Relaxed structures: PaCl5

The amount of Hf in PaCl5 was varied, by putting it in place of one Pa atom in cells of 36 and 24 atoms. In each cell the atoms and the lattice relaxed.

Hf substituting for Pa in PaCl5 (C2/c), 16.7% Hf, spin-polarized, relaxed in rVV10:
36
Lattice="1.5152 -5.577 8.0566 1.5152 5.577 8.0566 -11.6254 5.577 0.1033" pbc="T T T"
Cl -2.954 0.787 1.208
Pa -0.574 0.842 1.986
Cl -8.342 3.366 2.157
Cl -9.851 6.433 2.971
Cl -0.896 -1.51 3.493
Cl -4.807 4.038 3.596
Cl -1.565 1.476 4.491
Cl -4.166 -0.875 5.341
Cl -8.041 4.849 5.413
Pa -1.765 -0.863 6.033
Cl -5.745 2.182 6.13
Pa -5.65 4.714 6.138
Cl -9.52 8.039 6.137
Cl 0.626 -0.728 6.758
Cl -3.249 4.702 6.83
Cl -9.644 1.522 7.642
Cl -2.074 1.46 7.586
Cl -5.85 7.053 7.68
Cl 1.302 4.206 8.461
Cl -2.608 -1.539 8.575
Cl -6.519 4.067 8.678
Cl -5.327 0.742 9.329
Cl -9.189 6.433 9.303
Cl 0.927 -2.21 10.014
Pa -2.95 0.792 10.114
Cl -2.95 3.318 10.114
Pa -6.841 6.419 10.185
Cl -0.573 0.742 10.898
Cl -4.461 6.364 10.963
Cl -7.202 4.206 11.766
Cl -3.826 1.46 12.642
Cl -7.881 7.099 12.689
Cl 1.331 -0.973 13.403
Cl -0.154 2.182 14.098
Hf -8.005 4.986 14.194
Cl -5.716 4.604 14.881

Hf substituting for Pa in PaCl5 (C2/c), 25% Hf, spin-polarized, relaxed in rVV10:
24
Lattice="-7.7344 0 0.0581 1.5226 -5.5504 8.0367 1.5226 5.5504 8.0367" pbc="T T T"
Cl -2.945 0.751 1.179
Pa -0.572 0.816 1.987
Cl -5.953 0.834 2.914
Cl -0.888 -1.526 3.514
Cl -1.544 1.464 4.496
Cl -4.156 -0.8 5.342
Cl -1.758 -3.401 6.049
Pa -1.758 -0.862 6.049
Cl -5.626 2.411 6.078
Cl -3.32 4.589 6.736
Cl 0.639 -0.8 6.756
Cl -5.756 -4.055 7.582
Cl -1.973 1.464 7.603
Cl 1.335 4.149 8.458
Cl -2.629 -1.526 8.584
Cl -5.298 0.834 9.243
Cl 0.92 -2.209 10.001
Pa -2.945 0.816 10.111
Cl -2.915 3.341 10.134
Cl -0.572 0.751 10.92
Cl -3.33 -1.402 11.677
Cl -3.973 1.496 12.612
Cl 1.326 -0.962 13.399
Hf -4.103 -0.622 14.115
